Crystal record: TmPrMn7P4 (Pmn21)

The starting structure is that of Pr2Ni7P4 (Pmn21), with the Pr on one of its sites replaced by Tm, and Ni replaced by Mn.

VASP relaxed the atoms and the lattice in PBE, with PBE PAW potentials (P, Mn_pv, Pr_3, Tm_3), a 520 eV cutoff, Gaussian smearing of 0.1 eV and 7×3×3 k-points along the computed cell's own vectors. The spins are collinear and spin–orbit coupling is left out, so no moment has an orbital part. An atom's moment is the part within a sphere round it, so the atoms' moments needn't add up to the cell's. In a test, such moments on V to Ni lay typically 0.2 to 0.4 μB from measured ordered moments. In a test, a search of spin orders like the one below ended with antiparallel spins for three in four known antiferromagnets, and with parallel ones for seven in eight ferromagnets.

Computing times, on virtual CPUs of a shared Intel Xeon server
Method | k-points | Work | Runs | Total CPU time
PBE (VASP) | 7×3×3 | 1 cell of 26 atoms, relaxed | 6 | 10 h
A total includes any relaxation, mostly from another method's geometry, and further runs for band edges, spin states, other properties or references, whose cells and meshes can differ.

The 4f electrons of Pr are frozen in the core, as in Pr³⁺, so no computed moment includes theirs. By Hund's rules the free ion has 3.2 μB, from spin and orbit together, and a crystal's field can lower that. The 4f electrons of Tm are frozen in the core, as in Tm³⁺, so no computed moment includes theirs. By Hund's rules the free ion has 7 μB, from spin and orbit together, and a crystal's field can lower that. The PBE formation energy is against the pure elements, each relaxed by the same method, and has no fitted corrections. In a test on known compounds, such values lay typically 0.05 eV per atom from measured enthalpies, and over 0.18 in one case of ten. It doesn't show whether the crystal is stable against other compounds.

The crystal is orthorhombic, Pmn21 (No. 31), with a = 3.675 Å, b = 9.483 Å, c = 10.678 Å. These and the sites are of the conventional cell, and the computed one has 26 atoms.

Element | Site | Position | Spin moment in PBE, without the 4f electrons of Pr and Tm (μB)
P | 2a | 0, 0.5109, 0.7115 | −0.07
P | 2a | 0, 0.8301, 0.2893 | −0.06
P | 2a | 0, 0.1539, 0.0953 | −0.08
P | 2a | 0, 0.1938, 0.4710 | −0.06
Mn | 2a | 0, 0.5922, 0.3147 | 1.87
Mn | 2a | 0, 0.3346, 0.2515 | 2.39
Mn | 2a | 0, 0.2470, 0.9044 | 1.40
Mn | 2a | 0, 0.9002, 0.0827 | 1.74
Mn | 2a | 0, 0.9381, 0.4873 | 1.89
Mn | 2a | 0, 0.2665, 0.6792 | 1.68
Mn | 2a | 0, 0.6863, 0.5641 | 1.90
Pr | 2a | 0, 0.9314, 0.7863 | −0.05
Tm | 2a | 0, 0.5658, 0.9939 | −0.14

Property | Method and value
Net spin moment of the 26-atom cell, without the 4f electrons of Pr and Tm | PBE gives 25.39 μB
Formation energy | PBE gives −0.657 eV/atom
Volume | PBE gives 14.31 Å³ per atom

In PBE the state given has parallel spins, and no gap or one of under 0.1 eV. Its spins started with sizes of 4 μB on Mn. The crystal was first relaxed from a start with parallel spins, and two other patterns of signs were then tried at that geometry. The first state is the one given. The nearest other had antiparallel spins that don't cancel, with a net moment of 19.92 μB for this cell, and lay 7 meV per atom of Mn above it. So small a difference leaves the true order open. The relaxation kept the symmetry of the atoms and their starting spins. Any distortions of under 0.02 Å were then averaged out.